Magnetic moments of MnTlNiO4 (Imma)

The starting structure is that of LiNiMnO4 (Imma), with Li replaced by Tl.

Method
VASP relaxed the atoms and the lattice in PBE+U, with PBE PAW potentials (O, Mn_pv, Ni_pv, Tl_d), a 520 eV cutoff, Gaussian smearing of 0.05 eV, U = 3.9 eV on Mn d, U = 6.2 eV on Ni d and 5×5×5 k-points along the computed cell's own vectors. r2SCAN was run once at that geometry, with no U, from the same starting spins. The spins are collinear and spin–orbit coupling is left out, so no moment has an orbital part. An atom's moment is the part within a sphere round it, so the atoms' moments needn't add up to the cell's. In a test, such moments on V to Ni lay typically 0.2 to 0.4 μB from measured ordered moments. In a test, a search of spin orders like the one below ended with antiparallel spins for three in four known antiferromagnets, and with parallel ones for seven in eight ferromagnets.

Computing times, on virtual CPUs of a shared server
Method | k-points | Work | Runs | Total CPU time
PBE+U (VASP) | 5×5×5 | 1 cell of 14 atoms, relaxed | 24 | 10 h
r2SCAN (VASP) | 5×5×5 | 1 cell of 14 atoms, fixed geometry | 1 | 34 min
A total includes any relaxation, mostly from another method's geometry, and further runs for band edges, spin states, other properties or references, whose cells and meshes can differ.

A machine-learned potential finds that the relaxed structure, once disturbed, distorts and gains about 9 meV per atom or more. In a metal, r2SCAN tends to overstate moments. The PBE+U formation energy is against the pure elements, each relaxed by the same method but with no U on Mn or Ni. It includes the fitted corrections of Wang et al. (2021) that the Materials Project uses: −0.687 eV for each O, −1.668 eV for each Mn and −2.541 eV for each Ni. In a test on known compounds, such values lay typically 0.05 eV per atom from measured enthalpies, and over 0.18 in one case of ten. It doesn't show whether the crystal is stable against other compounds.

Structure
The crystal is orthorhombic, Imma (No. 74), with a = 6.357 Å, b = 6.401 Å, c = 8.541 Å. These and the sites are of the conventional cell, and the computed one has 14 atoms.

Element | Site | Position | Spin moment in PBE+U (μB) | Spin moment in r2SCAN (μB)
O | 8i | 0.2133, 1/4, 0.5056 | −0.04 | −0.04
O | 8h | 0, 0.0362, 0.7265 | −0.09 | −0.10
Mn | 4b | 0, 0, 1/2 | 3.89 | 3.69
Ni | 4d | 1/4, 1/4, 3/4 | −1.77 | −1.65
Tl | 4e | 0, 1/4, 0.1327 | 0.03 | 0.04

Results
Net spin moment of the 14-atom cell: PBE+U gives 3.92 μB, r2SCAN gives 3.76 μB
Formation energy: PBE+U gives −1.462 eV/atom
Volume: PBE+U gives 12.41 Å³ per atom

In PBE+U the state given has antiparallel spins that don't cancel, and no gap or one of under 0.1 eV. Its spins started with sizes of 5 μB on Mn and 1 μB on Ni. The crystal was first relaxed from a start with parallel spins, and two other patterns of signs were then tried at that geometry. The lower lay 7 meV per atom of Mn or Ni below the first state, so it was relaxed in its turn and is the one given. The first had parallel spins, with a net moment of 11.98 μB for this cell. So small a difference leaves the true order open. The relaxation kept the symmetry of the atoms and their starting spins. Any distortions of under 0.02 Å were then averaged out.